Relaxed structures: AgCuGa4

In AgCuGa4, every Ga atom was replaced by Al, Zn, In or Sn. Each began in the structure of AgCuGa4, and the atoms and the lattice relaxed within its symmetry.

AgCuGa4 (P4/mmm), relaxed in r2SCAN+D3(BJ) (our DFT code):
{"group": "P4/mmm", "cell": {"a": 4.045, "c": 6.278}, "sites": [["Ag", "1d", 0.5, 0.5, 0.5], ["Cu", "1a", 0, 0, 0], ["Ga", "4i", 0, 0.5, 0.2247]]}

AgCuGa4 (P4/mmm), relaxed in LDA (CP2K):
{"group": "P4/mmm", "cell": {"a": 4.044, "c": 6.199}, "sites": [["Ag", "1d", 0.5, 0.5, 0.5], ["Cu", "1a", 0, 0, 0], ["Ga", "4i", 0, 0.5, 0.2269]]}

AgCuAl4 (P4/mmm), relaxed in r2SCAN (our DFT code):
{"group": "P4/mmm", "cell": {"a": 4.082, "c": 6.151}, "sites": [["Ag", "1d", 0.5, 0.5, 0.5], ["Al", "4i", 0, 0.5, 0.2283], ["Cu", "1a", 0, 0, 0]]}

AgCuAl4 (P4/mmm), relaxed in PBEsol (our DFT code):
{"group": "P4/mmm", "cell": {"a": 4.073, "c": 6.132}, "sites": [["Ag", "1d", 0.5, 0.5, 0.5], ["Al", "4i", 0, 0.5, 0.2295], ["Cu", "1a", 0, 0, 0]]}

AgCuAl4 (P4/mmm), relaxed in r2SCAN+D3(BJ) (our DFT code):
{"group": "P4/mmm", "cell": {"a": 4.058, "c": 6.12}, "sites": [["Ag", "1d", 0.5, 0.5, 0.5], ["Al", "4i", 0, 0.5, 0.2285], ["Cu", "1a", 0, 0, 0]]}

AgCuAl4 (P4/mmm), relaxed in HSE06 (our DFT code):
{"group": "P4/mmm", "cell": {"a": 4.13, "c": 6.067}, "sites": [["Ag", "1d", 0.5, 0.5, 0.5], ["Al", "4i", 0, 0.5, 0.2307], ["Cu", "1a", 0, 0, 0]]}

AgCuAl4 (P4/mmm), relaxed in LDA (CP2K):
{"group": "P4/mmm", "cell": {"a": 4.042, "c": 6.067}, "sites": [["Ag", "1d", 0.5, 0.5, 0.5], ["Al", "4i", 0, 0.5, 0.2298], ["Cu", "1a", 0, 0, 0]]}

AgCuZn4 (P4/mmm), unstable to distortion according to a learned potential, relaxed in PBEsol (our DFT code):
{"group": "P4/mmm", "cell": {"a": 3.805, "c": 6.774}, "sites": [["Ag", "1d", 0.5, 0.5, 0.5], ["Cu", "1a", 0, 0, 0], ["Zn", "4i", 0, 0.5, 0.2283]]}

AgCuZn4 (P4/mmm), unstable to distortion according to a learned potential, relaxed in r2SCAN+D3(BJ) (our DFT code):
{"group": "P4/mmm", "cell": {"a": 3.788, "c": 6.794}, "sites": [["Ag", "1d", 0.5, 0.5, 0.5], ["Cu", "1a", 0, 0, 0], ["Zn", "4i", 0, 0.5, 0.2274]]}

AgCuZn4 (P4/mmm), unstable to distortion according to a learned potential, relaxed in HSE06 (our DFT code):
{"group": "P4/mmm", "cell": {"a": 3.922, "c": 6.849}, "sites": [["Ag", "1d", 0.5, 0.5, 0.5], ["Cu", "1a", 0, 0, 0], ["Zn", "4i", 0, 0.5, 0.2257]]}

AgCuZn4 (P4/mmm), unstable to distortion according to a learned potential, relaxed in LDA (CP2K):
{"group": "P4/mmm", "cell": {"a": 3.759, "c": 6.738}, "sites": [["Ag", "1d", 0.5, 0.5, 0.5], ["Cu", "1a", 0, 0, 0], ["Zn", "4i", 0, 0.5, 0.2289]]}

AgCuIn4 (P4/mmm), relaxed in r2SCAN+D3(BJ) (our DFT code):
{"group": "P4/mmm", "cell": {"a": 4.484, "c": 6.548}, "sites": [["Ag", "1d", 0.5, 0.5, 0.5], ["Cu", "1a", 0, 0, 0], ["In", "4i", 0, 0.5, 0.2356]]}

AgCuIn4 (P4/mmm), relaxed in LDA (CP2K):
{"group": "P4/mmm", "cell": {"a": 4.458, "c": 6.46}, "sites": [["Ag", "1d", 0.5, 0.5, 0.5], ["Cu", "1a", 0, 0, 0], ["In", "4i", 0, 0.5, 0.2366]]}

AgCuSn4 (P4/mmm), relaxed in PBEsol (our DFT code):
{"group": "P4/mmm", "cell": {"a": 4.61, "c": 6.586}, "sites": [["Ag", "1d", 0.5, 0.5, 0.5], ["Cu", "1a", 0, 0, 0], ["Sn", "4i", 0, 0.5, 0.2374]]}

AgCuSn4 (P4/mmm), relaxed in r2SCAN+D3(BJ) (our DFT code):
{"group": "P4/mmm", "cell": {"a": 4.61, "c": 6.603}, "sites": [["Ag", "1d", 0.5, 0.5, 0.5], ["Cu", "1a", 0, 0, 0], ["Sn", "4i", 0, 0.5, 0.2365]]}

AgCuSn4 (P4/mmm), relaxed in HSE06 (our DFT code):
{"group": "P4/mmm", "cell": {"a": 4.64, "c": 6.676}, "sites": [["Ag", "1d", 0.5, 0.5, 0.5], ["Cu", "1a", 0, 0, 0], ["Sn", "4i", 0, 0.5, 0.2363]]}

AgCuSn4 (P4/mmm), relaxed in LDA (CP2K):
{"group": "P4/mmm", "cell": {"a": 4.572, "c": 6.526}, "sites": [["Ag", "1d", 0.5, 0.5, 0.5], ["Cu", "1a", 0, 0, 0], ["Sn", "4i", 0, 0.5, 0.2371]]}

AgCuAl4 (P4/mmm), held on the lattice of AgCuGa4, relaxed in r2SCAN (our DFT code):
{"group": "P4/mmm", "cell": {"a": 4.068, "c": 6.337}, "sites": [["Ag", "1d", 0.5, 0.5, 0.5], ["Al", "4i", 0, 0.5, 0.2262], ["Cu", "1a", 0, 0, 0]]}

AgCuAl4 (P4/mmm), held on the lattice of AgCuGa4, relaxed in PBEsol (our DFT code):
{"group": "P4/mmm", "cell": {"a": 4.072, "c": 6.257}, "sites": [["Ag", "1d", 0.5, 0.5, 0.5], ["Al", "4i", 0, 0.5, 0.228], ["Cu", "1a", 0, 0, 0]]}

AgCuAl4 (P4/mmm), held on the lattice of AgCuGa4, relaxed in r2SCAN+D3(BJ) (our DFT code):
{"group": "P4/mmm", "cell": {"a": 4.045, "c": 6.281}, "sites": [["Ag", "1d", 0.5, 0.5, 0.5], ["Al", "4i", 0, 0.5, 0.2268], ["Cu", "1a", 0, 0, 0]]}

AgCuAl4 (P4/mmm), held on the lattice of AgCuGa4, relaxed in HSE06 (our DFT code):
{"group": "P4/mmm", "cell": {"a": 4.114, "c": 6.377}, "sites": [["Ag", "1d", 0.5, 0.5, 0.5], ["Al", "4i", 0, 0.5, 0.227], ["Cu", "1a", 0, 0, 0]]}

AgCuAl4 (P4/mmm), held on the lattice of AgCuGa4, relaxed in LDA (CP2K):
{"group": "P4/mmm", "cell": {"a": 4.045, "c": 6.197}, "sites": [["Ag", "1d", 0.5, 0.5, 0.5], ["Al", "4i", 0, 0.5, 0.2284], ["Cu", "1a", 0, 0, 0]]}
